Orthorhombic Cs2Pb2Br5I from first principles

The starting structure is that of CsPbBr3 (Pm-3m), with 1/6 of the Br replaced by I in one ordered arrangement.

PBEsol: plane-wave DFT (VASP), gave the structure
HSE06@PBE: hybrid DFT (GPAW), at the PBEsol geometry
PET-OMat-S: machine-learned potential, relaxed for itself

Computing times, on virtual CPUs of a shared server
Method | k-points | One run
PBEsol (VASP) | 3×3×5 | not given
r2SCAN (VASP) | 3×3×5 | not given
HSE06@PBE (GPAW) | 2×2×3 | 3.3 min on 4 CPUs
PET-OMat-S | n/a | under 1 s on 1 CPU
One run is the wall time to compute the 10-atom cell from scratch, at fixed geometry with those k-points, plus any analysis of its bands, orbitals and charges, which differs between methods.

A machine-learned potential finds that this structure, once disturbed, distorts and gains at least 17 meV per atom. The HSE06@PBE k-mesh misses a band edge, which was reached by a step of 0.41 eV along the PBEsol bands. Spin-orbit coupling is left out of the properties listed below, though the crystal holds I and Pb. The formation energy's elemental references include the Br2 molecule and the I2 molecule.

The crystal is orthorhombic (Cmmm). Its primitive cell in POSCAR format:
Cs2Pb2Br5I
1.0
0 -5.8829 6.097
0 5.8829 6.097
-5.8494 0 0
Br I Cs Pb
5 1 2 2
Direct
0.5 0 0.5
0.7213 0.7213 0
0.5 0.5 0.5
0 0.5 0.5
0.2787 0.2787 0
0 0 0.5
0.7273 0.2727 0
0.2727 0.7273 0
0.7431 0.7431 0.5
0.2569 0.2569 0.5

At 0 K, PET-OMat-S finds a vibration that is very soft or unstable.

Property | Method and value
Band gap (eV) | PBEsol gives 1.46, HSE06@PBE gives 2.04
Formation energy (eV/atom) | PBEsol gives −1.366, PET-OMat-S gives −1.390
Volume per atom (Å³) | PBEsol gives 41.96, PET-OMat-S gives 44.93
Bulk modulus (GPa) | PET-OMat-S gives 18
Harmonic-mean electron mass (m_e) | PBEsol gives 0.205
Harmonic-mean hole mass (m_e) | PBEsol gives 0.15

In PBEsol the gap is direct; the valence edge is mainly Br p and Pb s; the conduction edge is mainly Pb p.